Relaxed structures: PbSrSn2O6

In PbSrSn2O6, every Sn atom was replaced by Ti, Zr, Nb or Hf. Each began in the structure of PbSrSn2O6, and the atoms and the lattice relaxed within its symmetry.

PbSrZr2O6 (I-42m), unstable to distortion according to a learned potential, relaxed in PBE:
{"group": "I-42m", "cell": {"a": 5.828, "c": 8.419}, "sites": [["O", "4c", 0, 0.5, 0], ["O", "8i", 0.1946, 0.1946, 0.7464], ["Pb", "2a", 0, 0, 0], ["Sr", "2b", 0, 0, 0.5], ["Zr", "4d", 0, 0.5, 0.25]]}

PbSrHf2O6 (I-42m), unstable to distortion according to a learned potential, relaxed in PBE:
{"group": "I-42m", "cell": {"a": 5.809, "c": 8.372}, "sites": [["Hf", "4d", 0, 0.5, 0.25], ["O", "4c", 0, 0.5, 0], ["O", "8i", 0.1978, 0.1978, 0.7467], ["Pb", "2a", 0, 0, 0], ["Sr", "2b", 0, 0, 0.5]]}

PbSrTi2O6 (I-42m), held on the lattice of PbSrSn2O6, relaxed in PBE:
{"group": "I-42m", "cell": {"a": 5.75, "c": 8.369}, "sites": [["O", "4c", 0, 0.5, 0], ["O", "8i", 0.2404, 0.2404, 0.7499], ["Pb", "2a", 0, 0, 0], ["Sr", "2b", 0, 0, 0.5], ["Ti", "4d", 0, 0.5, 0.25]]}
